Crystal record: Ti4GeSi (P4/mcc)

The starting structure is a calculated one from the Alexandria database (agm005876904).

r2SCAN: meta-GGA DFT (our DFT code), gave the structure
HSE06: hybrid DFT (our DFT code), at the r2SCAN geometry
PBEsol: plane-wave DFT (our DFT code), relaxed for itself
MACE-MPA-0: machine-learned potential, relaxed for itself

Computing times, on virtual CPUs of a shared AMD EPYC server
Method | k-points | One run
r2SCAN (our DFT code) | 5×5×6 | 39 s on 1 CPU
r2SCAN (VASP) | 5×5×6 | not given
PBEsol (our DFT code) | 5×5×6 | 27 s on 1 CPU
r2SCAN+SOC (our DFT code) | 5×5×6 | 52 s on 2 CPUs
HSE06 (our DFT code) | 5×5×6 | 47 s on 6 CPUs
MACE-MPA-0 | n/a | under 1 s on 1 CPU
One run is the wall time to compute the 12-atom cell from scratch, at fixed geometry with those k-points, plus any analysis of its bands, orbitals and charges, which differs between methods.

HSE06 tends to make a metal's bands too wide and its moments too large, so a GGA is often nearer to measurement. The density of states is a broadened average over interpolated bands, and can be 20% or more from the value at the Fermi level itself.

The crystal is tetragonal, P4/mcc (No. 124), with a = 6.158 Å, c = 4.996 Å. Its sites are Si 2c (1/2, 1/2, 1/4); Ti 8m (0.156, 0.350, 0); Ge 2a (0, 0, 1/4).

At 0 K, PBEsol finds no imaginary vibration at the zone centre.

Property | r2SCAN | HSE06 | PBEsol | MACE-MPA-0
Formation energy (eV/atom) | −0.674 | n/a | −0.685 | −0.613
Volume per atom (Å³) | 15.79 | n/a | 15.46 | 15.78
Bulk modulus (GPa) | n/a | n/a | 144 | 150
Density of states within 0.4 eV of E_F (states/eV per atom) | 0.56 | 0.36 | 0.65 | n/a
Shear modulus (GPa) | n/a | n/a | 102 | 80
Debye temperature from elasticity (K) | n/a | n/a | 584 | 521
Highest phonon at Γ (cm⁻¹) | n/a | n/a | 427 | 314

It has no band gap in r2SCAN, and the states at the Fermi level are mainly Ti d. It has none in HSE06 either.